Fe3PtSeTe3 (P3m1)

This crystal was built from Cr3PtSeTe3 (P3m1; itself made from CrTe by substitution) by replacing Cr by Fe.

How was it computed?
PBEsol: plane-wave DFT (VASP), gave the structure
SevenNet-0: machine-learned potential, relaxed for itself
revTPSS: meta-GGA DFT (VASP), at the PBEsol geometry

Computing times, on virtual CPUs of a shared server
Method | k-points | One run
PBEsol (VASP) | 10×10×3 | 3.3 min on 8 CPUs
revTPSS (VASP) | 10×10×3 | 12 min on 12 CPUs
SevenNet-0 | n/a | under 1 s on 1 CPU
One run is the wall time to compute the 8-atom cell from scratch, at fixed geometry with those k-points, plus any analysis of its bands, orbitals and charges, which differs between methods.

A machine-learned potential finds that this structure, once disturbed, distorts and gains at least 12 meV per atom. The density of states is a broadened average over interpolated bands, and can be 20% or more from the value at the Fermi level itself. In a related crystal, the density of states at E_F still moved on a denser k-mesh. The spins were started parallel, and another order may lie lower.

Where are the atoms?
data_Fe3PtSeTe3
_symmetry_space_group_name_H-M 'P3m1'
_symmetry_Int_Tables_number 156
_cell_length_a 3.995
_cell_length_b 3.995
_cell_length_c 10.235
_cell_angle_alpha 90
_cell_angle_beta 90
_cell_angle_gamma 120
loop_
_atom_site_label
_atom_site_fract_x
_atom_site_fract_y
_atom_site_fract_z
Fe1 0 0 0.2644
Fe2 0 0 0.5031
Fe3 0 0 0.7423
Se1 0.3333 0.6667 0.854
Te1 0.6667 0.3333 0.1357
Te2 0.3333 0.6667 0.3766
Te3 0.6667 0.3333 0.6275
Pt1 0 0 0.9963

What is known of its stability?
At 0 K, SevenNet-0 finds it unstable, with imaginary vibration at the zone centre (down to 28i cm⁻¹).

What does the calculation predict?
Method | Formation energy (eV/atom) | Spin moment per atom (μB) | Volume per atom (Å³) | Density of states at E_F (states/eV per atom)
PBEsol | −0.024 | 0.56 | 17.68 | 0.97
SevenNet-0 | −0.074 | n/a | 18.83 | n/a
revTPSS | n/a | 0.62 | n/a | 0.88

It has no band gap in PBEsol, and the states at the Fermi level are mainly Fe d. In Quantum ESPRESSO, PBEsol converged to another spin state.